Relaxed structures from a DFT study of Zn on C's site in SiC (F-43m)

They can include metastable forms, forms that only their symmetry keeps from distorting, and reference structures, such as a clean host or a free molecule. Many lattices were held, and may come from another functional.

A supercell with the defect (31 C, 32 Si and 1 Zn atoms, charge +1, net moment 3 μB), relaxed in r2SCAN:
64
Lattice="0 8.7081 0 -8.7081 0 0 0 0 8.7081" pbc="T T T"
Zn -7.62 1.089 1.088
C -3.266 1.089 1.088
C -5.4 3.309 1.095
C -1.131 3.309 1.082
C -7.62 5.443 1.088
C -3.266 5.443 1.088
C -5.4 7.578 1.082
C -1.131 7.578 1.095
Si -2.188 -0.001 2.178
Si -4.343 2.179 2.178
Si -6.53 4.366 2.178
Si -2.202 4.38 2.185
Si -4.329 6.507 2.185
Si -0.002 6.521 2.178
Si -0.173 2.351 2.35
Si -6.358 8.535 2.35
C -5.4 1.096 3.308
C -1.131 1.083 3.308
C -7.613 3.309 3.308
C -3.267 3.27 3.269
C -5.439 5.442 3.269
C -1.093 5.445 3.269
C -7.626 7.578 3.308
C -3.264 7.617 3.269
Si -0.002 -0.001 4.365
Si -6.53 2.179 4.365
Si -2.202 2.186 4.378
Si -4.352 4.357 4.356
Si -0.008 4.38 4.378
Si -6.523 6.507 4.379
Si -2.179 6.53 4.356
Si -4.329 8.701 4.379
C -7.62 1.089 5.442
C -3.266 1.089 5.442
C -5.439 3.27 5.441
C -1.093 3.27 5.444
C -7.62 5.443 5.442
C -3.266 5.444 5.442
C -5.439 7.617 5.444
C -1.093 7.617 5.441
Si -6.53 -0.001 6.52
Si -4.33 2.186 6.506
Si -0.002 2.179 6.52
Si -6.523 4.38 6.506
Si -2.179 4.357 6.529
Si -4.352 6.53 6.529
Si -0.008 6.507 6.506
Si -2.202 8.701 6.506
C -5.4 1.083 7.577
C -1.131 1.096 7.577
C -7.626 3.309 7.577
C -3.264 3.27 7.615
C -5.439 5.445 7.615
C -1.093 5.442 7.615
C -7.613 7.578 7.577
C -3.267 7.617 7.615
Si -6.358 2.351 8.535
Si -0.174 8.536 8.534
Si -4.343 -0.001 8.706
Si -2.188 2.179 8.706
Si -4.33 4.38 8.7
Si -0.002 4.366 8.706
Si -6.53 6.521 8.706
Si -2.202 6.507 8.7

A supercell with the defect (107 C, 108 Si and 1 Zn atoms, charge +1, net moment 3 μB), relaxed in r2SCAN:
216
Lattice="0 13.0622 0 -13.0622 0 0 0 0 13.0622" pbc="T T T"
Zn -11.975 1.088 1.09
C -7.617 1.088 1.089
C -3.269 1.088 1.089
C -9.749 3.313 1.094
C -5.443 3.268 1.089
C -1.138 3.315 1.083
C -11.974 5.446 1.089
C -7.602 5.46 1.091
C -3.284 5.461 1.086
C -9.794 7.619 1.089
C -5.443 7.619 1.088
C -1.091 7.62 1.089
C -11.974 9.794 1.089
C -7.601 9.778 1.086
C -3.284 9.778 1.091
C -9.748 11.925 1.083
C -1.137 11.926 1.093
C -5.443 11.971 1.089
Si -8.689 2.179 2.179
Si -4.359 2.18 2.18
Si -10.883 4.373 2.179
Si -6.526 4.36 2.179
Si -2.216 4.393 2.186
Si -8.702 6.536 2.179
Si -4.363 6.54 2.18
Si -0.003 6.536 2.18
Si -10.882 8.704 2.18
Si -6.522 8.699 2.18
Si -2.182 8.703 2.179
Si -8.67 10.847 2.186
Si -4.359 10.88 2.179
Si -0.002 10.867 2.179
Si -6.526 13.059 2.18
Si -2.195 13.06 2.179
Si -0.178 2.357 2.355
Si -10.705 12.884 2.355
C -9.748 1.094 3.315
C -5.443 1.088 3.268
C -1.137 1.084 3.314
C -11.968 3.315 3.315
C -7.615 3.269 3.269
C -3.275 3.272 3.272
C -9.793 5.447 3.269
C -5.443 5.446 3.269
C -1.095 5.452 3.272
C -11.974 7.62 3.268
C -7.616 7.619 3.269
C -3.269 7.62 3.269
C -9.79 9.788 3.272
C -5.442 9.793 3.269
C -1.092 9.792 3.269
C -11.978 11.926 3.314
C -7.61 11.967 3.272
C -3.27 11.97 3.269
Si -10.883 2.18 4.373
Si -6.526 2.18 4.359
Si -2.215 2.186 4.392
Si -8.705 4.357 4.357
Si -4.361 4.361 4.361
Si -0.009 4.393 4.393
Si -10.882 6.536 4.359
Si -6.53 6.532 4.358
Si -2.184 6.539 4.361
Si -8.701 8.701 4.361
Si -4.355 8.708 4.358
Si -0.002 8.703 4.359
Si -10.877 10.847 4.392
Si -6.524 10.878 4.361
Si -2.18 10.883 4.357
Si -8.67 13.053 4.393
Si -4.359 13.06 4.359
Si -0.002 13.06 4.372
C -11.974 1.088 5.446
C -9.793 3.269 5.448
C -5.443 3.269 5.447
C -7.619 5.444 5.444
C -3.269 5.446 5.446
C -9.793 7.619 5.447
C -5.443 7.62 5.444
C -1.092 7.62 5.447
C -7.617 9.794 5.446
C -3.267 9.795 5.444
C -5.442 11.97 5.447
C -1.092 11.97 5.447
C -7.601 1.091 5.461
C -3.284 1.086 5.461
C -1.095 3.272 5.452
C -11.971 5.461 5.461
C -11.976 9.778 5.461
C -9.79 11.967 5.452
Si -8.703 2.18 6.536
Si -4.363 2.18 6.54
Si -0.003 2.18 6.536
Si -10.882 4.36 6.536
Si -6.53 4.358 6.532
Si -2.184 4.361 6.538
Si -8.704 6.532 6.532
Si -4.356 6.533 6.533
Si -0.003 6.54 6.54
Si -10.882 8.7 6.54
Si -6.529 8.706 6.533
Si -2.181 8.708 6.532
Si -8.701 10.878 6.538
Si -4.355 10.881 6.532
Si -0.002 10.88 6.536
Si -10.882 13.059 6.536
Si -6.522 13.059 6.54
Si -2.182 13.06 6.536
C -9.794 1.088 7.62
C -5.443 1.089 7.62
C -1.091 1.088 7.62
C -11.974 3.268 7.62
C -7.616 3.269 7.619
C -3.27 3.269 7.62
C -9.793 5.446 7.619
C -5.443 5.444 7.62
C -1.092 5.446 7.62
C -11.973 7.619 7.62
C -7.618 7.619 7.62
C -3.267 7.62 7.62
C -9.793 9.793 7.62
C -5.443 9.795 7.62
C -1.092 9.793 7.619
C -11.974 11.971 7.62
C -7.616 11.97 7.62
C -3.269 11.97 7.619
Si -10.882 2.18 8.703
Si -6.523 2.18 8.7
Si -2.182 2.18 8.703
Si -8.701 4.361 8.701
Si -4.355 4.358 8.707
Si -0.002 4.36 8.703
Si -10.882 6.54 8.7
Si -6.529 6.533 8.706
Si -2.181 6.532 8.707
Si -8.704 8.707 8.707
Si -4.356 8.706 8.706
Si -0.003 8.699 8.699
Si -10.882 10.88 8.703
Si -6.53 10.881 8.707
Si -2.184 10.878 8.701
Si -8.702 13.06 8.703
Si -4.363 13.059 8.699
Si -0.003 13.059 8.703
C -11.974 1.088 9.794
C -7.602 1.086 9.779
C -3.284 1.091 9.778
C -9.791 3.272 9.788
C -5.442 3.269 9.793
C -1.092 3.269 9.792
C -7.617 5.445 9.794
C -3.267 5.444 9.796
C -11.976 5.46 9.779
C -9.793 7.62 9.793
C -5.443 7.619 9.795
C -1.092 7.619 9.793
C -11.971 9.778 9.778
C -7.619 9.795 9.796
C -3.269 9.794 9.794
C -9.793 11.97 9.792
C -5.443 11.97 9.793
C -1.095 11.967 9.788
Si -8.67 2.186 10.847
Si -10.876 4.392 10.847
Si -0.009 10.847 10.847
Si -2.216 13.053 10.847
Si -4.359 2.18 10.88
Si -0.002 2.179 10.866
Si -6.524 4.361 10.878
Si -2.18 4.357 10.882
Si -8.701 6.538 10.878
Si -4.355 6.532 10.881
Si -0.002 6.536 10.879
Si -10.882 8.703 10.88
Si -6.53 8.707 10.881
Si -2.184 8.701 10.878
Si -8.705 10.882 10.882
Si -4.361 10.878 10.878
Si -10.883 13.06 10.866
Si -6.526 13.06 10.879
C -9.749 1.083 11.926
C -1.138 1.094 11.925
C -11.979 3.313 11.926
C -11.968 11.925 11.925
C -5.443 1.088 11.971
C -7.611 3.272 11.968
C -3.271 3.269 11.97
C -5.442 5.446 11.97
C -1.092 5.447 11.97
C -9.791 5.451 11.968
C -11.974 7.619 11.971
C -7.616 7.62 11.97
C -3.27 7.619 11.97
C -9.793 9.792 11.97
C -5.443 9.793 11.97
C -1.095 9.788 11.967
C -7.615 11.97 11.97
C -3.275 11.967 11.967
Si -10.706 2.356 12.883
Si -0.178 12.884 12.882
Si -6.526 2.18 13.059
Si -2.196 2.18 13.06
Si -8.67 4.392 13.053
Si -4.359 4.36 13.059
Si -0.002 4.373 13.06
Si -10.882 6.536 13.059
Si -6.523 6.54 13.059
Si -2.182 6.536 13.059
Si -8.703 8.703 13.059
Si -4.363 8.7 13.059
Si -0.003 8.704 13.059
Si -2.215 10.847 13.054
Si -10.883 10.866 13.06
Si -6.526 10.88 13.059
Si -8.689 13.06 13.06
Si -4.359 13.059 13.059

A supercell with the defect (31 C, 32 Si and 1 Zn atoms, charge +1, net moment 3 μB), relaxed in HSE06 with r2SCAN's correction to the forces for the k-mesh:
64
Lattice="0 8.6873 0 -8.6873 0 0 0 0 8.6873" pbc="T T T"
Zn -7.6 1.087 1.087
C -3.259 1.085 1.087
C -5.387 3.3 1.094
C -1.13 3.3 1.08
C -7.603 5.429 1.087
C -3.259 5.429 1.087
C -5.388 7.557 1.08
C -1.13 7.557 1.094
Si -2.182 -0.001 2.172
Si -4.332 2.174 2.172
Si -6.513 4.356 2.172
Si -2.196 4.37 2.178
Si -4.318 6.491 2.178
Si -0.001 6.505 2.172
Si -0.181 2.354 2.352
Si -6.333 8.506 2.352
C -5.388 1.092 3.302
C -1.13 1.078 3.302
C -7.596 3.3 3.302
C -3.26 3.26 3.262
C -5.427 5.427 3.262
C -1.091 5.43 3.263
C -7.609 7.557 3.302
C -3.257 7.597 3.263
Si -4.341 4.346 4.344
Si -2.173 6.515 4.345
Si -0.001 -0.001 4.354
Si -6.513 2.174 4.354
Si -2.196 2.18 4.368
Si -0.007 4.37 4.368
Si -6.507 6.491 4.368
Si -4.317 8.681 4.368
C -7.603 1.085 5.431
C -3.258 1.085 5.431
C -5.427 3.261 5.429
C -1.091 3.261 5.432
C -7.603 5.429 5.431
C -3.259 5.429 5.43
C -5.427 7.597 5.432
C -1.091 7.597 5.429
Si -6.513 -0.001 6.503
Si -4.317 2.18 6.489
Si -0.001 2.174 6.503
Si -2.173 4.346 6.513
Si -6.507 4.37 6.489
Si -4.341 6.515 6.513
Si -0.007 6.491 6.49
Si -2.196 8.681 6.49
C -5.387 1.078 7.559
C -1.13 1.092 7.56
C -7.609 3.3 7.559
C -3.257 3.261 7.598
C -5.427 5.43 7.598
C -1.091 5.427 7.599
C -7.596 7.558 7.56
C -3.26 7.597 7.599
Si -6.332 2.356 8.503
Si -0.18 8.508 8.506
Si -4.332 -0.001 8.685
Si -2.182 2.174 8.685
Si -4.317 4.37 8.679
Si -0.001 4.356 8.685
Si -6.513 6.505 8.685
Si -2.196 6.491 8.679

A supercell with the defect (31 C, 32 Si and 1 Zn atoms, charge +1, net moment 3 μB), relaxed in PBEsol with r2SCAN's correction to the forces for the k-mesh:
64
Lattice="0 8.7165 0 -8.7165 0 0 0 0 8.7165" pbc="T T T"
Zn -7.629 1.087 1.092
C -3.269 1.089 1.091
C -5.407 3.309 1.1
C -1.134 3.311 1.082
C -7.628 5.447 1.091
C -3.27 5.447 1.09
C -5.405 7.582 1.082
C -1.133 7.584 1.099
Si -2.189 0 2.18
Si -4.346 2.181 2.18
Si -6.535 4.37 2.18
Si -2.203 4.384 2.187
Si -4.332 6.513 2.187
Si -0.001 6.528 2.18
Si -0.177 2.36 2.356
Si -6.356 8.539 2.357
C -5.405 1.098 3.313
C -1.133 1.08 3.312
C -7.619 3.311 3.313
C -3.271 3.272 3.273
C -5.445 5.446 3.273
C -1.094 5.449 3.273
C -7.637 7.584 3.312
C -3.268 7.622 3.273
Si -0.001 0 4.368
Si -6.535 2.182 4.368
Si -2.202 2.189 4.382
Si -4.356 4.361 4.359
Si -0.008 4.384 4.382
Si -6.528 6.514 4.382
Si -2.18 6.537 4.359
Si -4.332 8.709 4.382
C -7.628 1.089 5.449
C -3.27 1.09 5.449
C -5.445 3.271 5.448
C -7.627 5.447 5.449
C -3.27 5.447 5.449
C -1.094 7.622 5.447
C -1.094 3.272 5.45
C -5.445 7.622 5.45
Si -6.535 -0.001 6.525
Si -4.333 2.189 6.513
Si -0.001 2.181 6.525
Si -6.528 4.383 6.513
Si -2.18 4.361 6.535
Si -4.356 6.536 6.535
Si -0.008 6.513 6.511
Si -2.203 8.709 6.511
C -5.407 1.079 7.586
C -1.134 1.098 7.584
C -7.637 3.31 7.586
C -3.269 3.271 7.624
C -5.445 5.448 7.624
C -1.094 5.446 7.624
C -7.619 7.582 7.584
C -3.271 7.622 7.624
Si -6.359 2.358 8.538
Si -0.178 8.539 8.535
Si -4.346 -0.001 8.714
Si -2.189 2.182 8.714
Si -4.333 4.383 8.707
Si -0.001 4.37 8.714
Si -6.535 6.527 8.714
Si -2.202 6.514 8.707
